Monoclinic NbZr5N6 from first principles

This crystal was built from HfZr5N6 (C2/m; itself made from ZrN by substitution) by replacing Hf by Nb.

How was it computed?
Structure relaxed by PBE in the program VASP. Relaxed separately: the machine-learned potential PET-MAD-S 1.6.

Computing times, on virtual CPUs of a shared server
Method | k-points | One run
PBE (VASP) | 9×5×9 | 3.7 min on 4 CPUs
r2SCAN (VASP) | 9×5×9 | 2.8 min on 12 CPUs
PET-MAD-S 1.6 | n/a | under 1 s on 1 CPU
One run is the wall time to compute the 12-atom cell from scratch, at fixed geometry with those k-points, plus any analysis of its bands, orbitals and charges, which differs between methods.

The density of states is a broadened average over interpolated bands, and can be 20% or more from the value at the Fermi level itself.

What does the calculation predict?
Formation energy (eV/atom): PBE gives −1.638, PET-MAD-S 1.6 gives −1.833
Volume per atom (Å³): PBE gives 11.91, PET-MAD-S 1.6 gives 11.96
Bulk modulus (GPa): PET-MAD-S 1.6 gives 217
Density of states within 0.4 eV of E_F (states/eV per atom): PBE gives 0.36

It has no band gap in PBE, and the states at the Fermi level are mainly Zr d and Nb d. Local-orbital LDA in the program SIESTA disagrees on the formation energy, giving −2.308 eV/atom.

What is known of its stability?
At 0 K, PET-MAD-S 1.6 finds it unstable, with imaginary vibration in a supercell of 24 atoms (down to 128i cm⁻¹).

Where are the atoms?
The crystal is monoclinic, C2/m (No. 12), with a = 14.071 Å, b = 3.228 Å, c = 6.464 Å, β = 103.3°. Its sites are N 4i (0.1672, 0, 0.084), 4i (0.4996, 0, 0.249), 4i (0.1674, 0, 0.584); Zr 4i (0.3357, 0, 0.165), 4i (0.6642, 0, 0.329), 2c (0, 0, 1/2); Nb 2a (0, 0, 0).